Relaxed structures: CsGdMnSe3

One point defect at a time was put into CsGdMnSe3: Se vacancy (next to 2 Mn); Se vacancy (next to 1 Mn); Cs vacancy. The perfect cell has 36 atoms. Its lattice was held, and the atoms relaxed.

CsGdMnSe3 (Cmcm), spin-polarized, not the ground state, relaxed in PBEsol:
{"group": "Cmcm", "cell": {"a": 4.187, "b": 15.718, "c": 10.99}, "sites": [["Cs", "4c", 0, 0.258, 0.25], ["Gd", "4a", 0, 0, 0], ["Mn", "4c", 0, 0.4634, 0.75], ["Se", "4c", 0, 0.0561, 0.75], ["Se", "8f", 0, 0.3813, 0.5603]]}

A neutral Se vacancy (next to 2 Mn) in CsGdMnSe3 (Cmcm), 36-atom cell, spin-polarized, not the ground state, relaxed in PBEsol:
{"group": "Amm2", "cell": {"a": 10.99, "b": 12.56, "c": 15.718}, "sites": [["Cs", "2a", 0, 0, 0.5915], ["Cs", "2b", 0.5, 0, 0.0719], ["Cs", "4d", 0, 0.1642, 0.0932], ["Cs", "4e", 0.5, 0.1682, 0.5755], ["Gd", "4c", 0.2569, 0, 0.3361], ["Gd", "8f", 0.2508, 0.1663, 0.8321], ["Mn", "2a", 0, 0, 0.8692], ["Mn", "2b", 0.5, 0, 0.7955], ["Mn", "4d", 0, 0.1779, 0.3776], ["Mn", "4e", 0.5, 0.1653, 0.2944], ["Se", "2b", 0.5, 0, 0.3891], ["Se", "4c", 0.1889, 0, 0.9517], ["Se", "4c", 0.3104, 0, 0.7133], ["Se", "4d", 0, 0.1674, 0.7766], ["Se", "4e", 0.5, 0.1683, 0.8868], ["Se", "8f", 0.1895, 0.1656, 0.4524], ["Se", "8f", 0.3074, 0.1634, 0.2145]]}

A neutral Se vacancy (next to 1 Mn) in CsGdMnSe3 (Cmcm), 36-atom cell, spin-polarized, not the ground state, relaxed in PBEsol:
35
Lattice="6.2798 7.859 0 -6.2798 7.859 0 0 0 10.9898" pbc="T T T"
Gd -2.086 7.808 0.049
Gd -0.007 15.666 0.049
Se -0.004 9.684 0.638
Se 4.19 9.684 0.638
Se -4.187 9.677 0.674
Cs 2.093 11.912 2.461
Cs 0.008 4.06 2.694
Mn 0.017 8.43 2.736
Mn 4.17 8.43 2.736
Cs -2.101 11.919 2.694
Se -2.091 6.98 2.819
Se 2.093 6.964 2.751
Mn -4.187 8.42 2.781
Se -0.002 14.839 2.819
Se 0.085 9.786 4.793
Se 4.101 9.786 4.793
Se -4.187 9.717 4.872
Gd -0.136 0.187 5.479
Gd 2.093 7.795 5.498
Gd -1.957 8.046 5.479
Se -0.073 5.987 6.143
Se 4.26 5.987 6.143
Cs 2.093 3.794 8.233
Se 2.093 8.687 8.239
Se -0.07 0.88 8.254
Cs -2.085 3.759 8.326
Mn 0.018 7.223 8.26
Mn 4.169 7.223 8.26
Se -2.023 8.739 8.254
Cs -0.008 11.618 8.326
Mn -4.187 7.611 8.411
Se -4.187 5.972 10.207
Se -0.005 5.93 10.336
Se 4.191 5.93 10.336
Gd 2.093 7.8 10.986

A neutral Cs vacancy in CsGdMnSe3 (Cmcm), 36-atom cell, spin-polarized, not the ground state, relaxed in PBEsol:
{"group": "Amm2", "cell": {"a": 10.99, "b": 12.56, "c": 15.718}, "sites": [["Cs", "2b", 0.5, 0, 0.0754], ["Cs", "4d", 0, 0.1814, 0.0914], ["Cs", "4e", 0.5, 0.1647, 0.5754], ["Gd", "4c", 0.2494, 0, 0.3322], ["Gd", "8f", 0.2496, 0.1663, 0.8333], ["Mn", "2a", 0, 0, 0.8709], ["Mn", "2b", 0.5, 0, 0.8002], ["Mn", "4d", 0, 0.1654, 0.3702], ["Mn", "4e", 0.5, 0.1673, 0.297], ["Se", "2a", 0, 0, 0.2757], ["Se", "2b", 0.5, 0, 0.3879], ["Se", "4c", 0.1887, 0, 0.9528], ["Se", "4c", 0.3144, 0, 0.7165], ["Se", "4d", 0, 0.1659, 0.7801], ["Se", "4e", 0.5, 0.1677, 0.8906], ["Se", "8f", 0.1905, 0.166, 0.4493], ["Se", "8f", 0.3125, 0.1676, 0.214]]}
